Relaxed structures: In2SeS

Sheets with different numbers of (0001) layers were taken from layered In2SeS, stacked as in the bulk. Each sheet stands free in vacuum, and its atoms and in-plane lattice relaxed.

In2SeS (P-3m1), relaxed in PBE+D3(BJ) (Quantum ESPRESSO):
{"group": "P-3m1", "cell": {"a": 3.953, "c": 16.415}, "sites": [["In", "2d", "1/3", "2/3", 0.157], ["In", "2d", "1/3", "2/3", 0.3271], ["S", "2d", "1/3", "2/3", 0.9122], ["Se", "2d", "1/3", "2/3", 0.5919]]}

A sheet of In2SeS (P-3m1), 1 layer, relaxed in PBE+D3(BJ) (Quantum ESPRESSO):
4
Lattice="3.9441 0 0 -1.972 3.4157 0 0 0 18.258" pbc="T T F"
S 1.972 1.139 6.484
In 0 2.277 7.636
In 0 2.277 10.431
Se 1.972 1.139 11.771

A sheet of In2SeS (P-3m1), 2 layers, relaxed in PBE+D3(BJ) (Quantum ESPRESSO):
8
Lattice="3.9432 0 0 -1.9716 3.4149 0 0 0 26.5453" pbc="T T F"
S 1.972 1.138 6.473
In 0 2.277 7.625
In 0 2.277 10.419
Se 1.972 1.138 11.757
Se 0 2.277 14.789
In 1.972 1.138 16.126
In 1.972 1.138 18.92
S 0 2.277 20.072

A sheet of In2SeS (P-3m1), 3 layers, relaxed in PBE+D3(BJ) (Quantum ESPRESSO):
12
Lattice="3.95 0 0 -1.975 3.4208 0 0 0 34.7051" pbc="T T F"
S 1.975 1.14 6.491
In 0 2.281 7.639
In 0 2.281 10.433
Se 1.975 1.14 11.766
Se 0 2.281 14.788
In 1.975 1.14 16.12
In 1.975 1.14 18.913
S 0 2.281 20.049
S 1.975 1.14 22.939
In 0 2.281 24.077
In 0 2.281 26.87
Se 1.975 1.14 28.206
